Relaxed structures: In2GaAs2Sb

One point defect at a time was put into In2GaAs2Sb: As vacancy (next to 1 Ga and 3 In); In vacancy (next to 3 As and 1 Sb); As-on-Sb antisite. The perfect cell has 24 atoms. Its lattice was held, and the atoms relaxed.

In2GaAs2Sb (P3m1), relaxed in RPBE (SIESTA):
{"group": "P3m1", "cell": {"a": 4.451, "c": 10.94}, "sites": [["As", "1b", "1/3", "2/3", 0.6498], ["As", "1c", "2/3", "1/3", 0.3504], ["Ga", "1b", "1/3", "2/3", 0.4174], ["In", "1a", 0, 0, 0.7326], ["In", "1c", "2/3", "1/3", 0.1027], ["Sb", "1a", 0, 0, 0.9972]]}

A neutral As vacancy (next to 1 Ga and 3 In) in In2GaAs2Sb (P3m1), 24-atom cell, relaxed in PBEsol (VASP):
{"group": "P3m1", "cell": {"a": 8.615, "c": 10.617}, "sites": [["As", "1c", "2/3", "1/3", 0.6489], ["As", "3d", 0.1679, 0.3358, 0.6416], ["As", "3d", 0.5044, 0.0089, 0.3408], ["Ga", "1a", 0, 0, 0.5915], ["Ga", "3d", 0.5022, 0.0043, 0.5716], ["In", "1b", "1/3", "2/3", 0.275], ["In", "1c", "2/3", "1/3", 0.8992], ["In", "3d", 0.1635, 0.327, 0.8918], ["In", "3d", 0.2804, 0.1402, 0.2856], ["Sb", "1b", "1/3", "2/3", 0.0008], ["Sb", "3d", 0.3311, 0.1656, 0.0131]]}

A neutral As vacancy (next to 1 Ga and 3 In) in In2GaAs2Sb (P3m1), 24-atom cell, relaxed in RPBE (SIESTA):
{"group": "P3m1", "cell": {"a": 8.901, "c": 10.94}, "sites": [["As", "1c", "2/3", "1/3", 0.649], ["As", "3d", 0.1686, 0.3372, 0.6452], ["As", "3d", 0.503, 0.0059, 0.3418], ["Ga", "1a", 0, 0, 0.6094], ["Ga", "3d", 0.5029, 0.0058, 0.5723], ["In", "1b", "1/3", "2/3", 0.2736], ["In", "1c", "2/3", "1/3", 0.8987], ["In", "3d", 0.1652, 0.3305, 0.8954], ["In", "3d", 0.2907, 0.1454, 0.2774], ["Sb", "1b", "1/3", "2/3", 0.0019], ["Sb", "3d", 0.3322, 0.1661, 0.0067]]}

A neutral In vacancy (next to 3 As and 1 Sb) in In2GaAs2Sb (P3m1), 24-atom cell, relaxed in PBEsol (VASP):
{"group": "P3m1", "cell": {"a": 8.615, "c": 10.617}, "sites": [["As", "1a", 0, 0, 0.3496], ["As", "1c", "2/3", "1/3", 0.6376], ["As", "3d", 0.0386, 0.5193, 0.3354], ["As", "3d", 0.1688, 0.3377, 0.6479], ["Ga", "1a", 0, 0, 0.5834], ["Ga", "3d", 0.0035, 0.5017, 0.5674], ["In", "1c", "2/3", "1/3", 0.8871], ["In", "3d", 0.1814, 0.3628, 0.8971], ["In", "3d", 0.348, 0.174, 0.281], ["Sb", "1b", "1/3", "2/3", 0.0638], ["Sb", "3d", 0.3288, 0.1644, 0.008]]}

A neutral In vacancy (next to 3 As and 1 Sb) in In2GaAs2Sb (P3m1), 24-atom cell, relaxed in RPBE (SIESTA):
{"group": "P3m1", "cell": {"a": 8.901, "c": 10.94}, "sites": [["As", "1b", "1/3", "2/3", 0.6434], ["As", "1c", "2/3", "1/3", 0.348], ["As", "3d", 0.1521, 0.3042, 0.3398], ["As", "3d", 0.3308, 0.1654, 0.6478], ["Ga", "1c", "2/3", "1/3", 0.5813], ["Ga", "3d", 0.166, 0.3319, 0.5707], ["In", "1b", "1/3", "2/3", 0.8916], ["In", "3d", 0.0124, 0.5062, 0.2794], ["In", "3d", 0.312, 0.156, 0.8957], ["Sb", "1a", 0, 0, 0.0452], ["Sb", "3d", 0.5021, 0.0042, 0.0073]]}

A neutral As-on-Sb antisite in In2GaAs2Sb (P3m1), 24-atom cell, relaxed in PBEsol (VASP):
{"group": "P3m1", "cell": {"a": 8.615, "c": 10.617}, "sites": [["As", "1a", 0, 0, 0.0005], ["As", "1b", "1/3", "2/3", 0.6445], ["As", "1c", "2/3", "1/3", 0.3542], ["As", "3d", 0.1646, 0.3293, 0.3484], ["As", "3d", 0.3311, 0.1656, 0.652], ["Ga", "1c", "2/3", "1/3", 0.5873], ["Ga", "3d", 0.1652, 0.3304, 0.5812], ["In", "1a", 0, 0, 0.2531], ["In", "1b", "1/3", "2/3", 0.8934], ["In", "3d", 0.0006, 0.5003, 0.2688], ["In", "3d", 0.3211, 0.1606, 0.9015], ["Sb", "3d", 0.0002, 0.5001, 0.0038]]}

A neutral As-on-Sb antisite in In2GaAs2Sb (P3m1), 24-atom cell, relaxed in RPBE (SIESTA):
{"group": "P3m1", "cell": {"a": 8.901, "c": 10.94}, "sites": [["As", "1a", 0, 0, 0.9999], ["As", "1b", "1/3", "2/3", 0.6466], ["As", "1c", "2/3", "1/3", 0.3526], ["As", "3d", 0.165, 0.33, 0.3475], ["As", "3d", 0.3311, 0.1655, 0.653], ["Ga", "1c", "2/3", "1/3", 0.5865], ["Ga", "3d", 0.1653, 0.3306, 0.5811], ["In", "1a", 0, 0, 0.2536], ["In", "1b", "1/3", "2/3", 0.8955], ["In", "3d", 0.0006, 0.5003, 0.2679], ["In", "3d", 0.3217, 0.1609, 0.9026], ["Sb", "3d", 0.0001, 0.5001, 0.0028]]}
